Computed properties of Pb2SnTiO6 (Imm2)

Pb2SnTiO6 was derived from Pb2ZrTiO6 (Imm2; itself made from PbZrO3 by substitution) by replacing Zr by Sn.

Method
PBEsol: plane-wave DFT (VASP), gave the structure
HSE06: hybrid DFT (VASP), at the PBEsol geometry
MACE-MPA-0: machine-learned potential, relaxed for itself

Computing times, on virtual CPUs of a shared server
Method | k-points | One run
PBEsol (VASP) | 6×6×6 | 4.6 min on 1 CPU
rSCAN (VASP) | 6×6×6 | 4.7 min on 2 CPUs
HSE06 (VASP) | 3×3×3 | 6.9 min on 4 CPUs
MACE-MPA-0 | n/a | under 1 s on 1 CPU
One run is the wall time to compute the 10-atom cell from scratch, at fixed geometry with those k-points, plus any analysis of its bands, orbitals and charges, which differs between methods.

The HSE06 k-mesh misses a band edge, which was reached by a step of 0.69 eV along the PBEsol bands. Spin-orbit coupling is left out of the properties listed below, though the crystal holds Pb.

Properties
Property | Method and value
Band gap (eV) | PBEsol gives 2.56, HSE06 gives 4.16
Formation energy (eV/atom) | PBEsol gives −1.948, MACE-MPA-0 gives −1.991
Volume per atom (Å³) | PBEsol gives 13.04, MACE-MPA-0 gives 13.63
Harmonic-mean hole mass (m_e) | PBEsol gives 0.63

In PBEsol the gap is nearly direct; the valence edge is mainly O p and Pb s.

Experiment
A sample of this composition has been made, with a cell that fits P4mm (Jaffe et al., 1955).

Stability
At 0 K, MACE-MPA-0 finds it unstable, with imaginary vibration at the zone centre (down to 42i cm⁻¹).

Structure
data_Pb2SnTiO6
_symmetry_space_group_name_H-M 'Imm2'
_symmetry_Int_Tables_number 44
_cell_length_a 5.705
_cell_length_b 7.995
_cell_length_c 5.717
_cell_angle_alpha 90
_cell_angle_beta 90
_cell_angle_gamma 90
loop_
_atom_site_label
_atom_site_fract_x
_atom_site_fract_y
_atom_site_fract_z
O1 0.2509 0 0.2099
O2 0 0.2565 0.454
O3 0.2719 0 0.7105
Ti1 0 0.5 0.4963
Sn1 0 0 0.4847
Pb1 0 0.2638 0.0281

Ti has 6 O at 1.87 to 2.09 Å; Sn has 6 O at 2.02 to 2.12 Å; Pb has 3 O at 2.44 to 2.52 Å.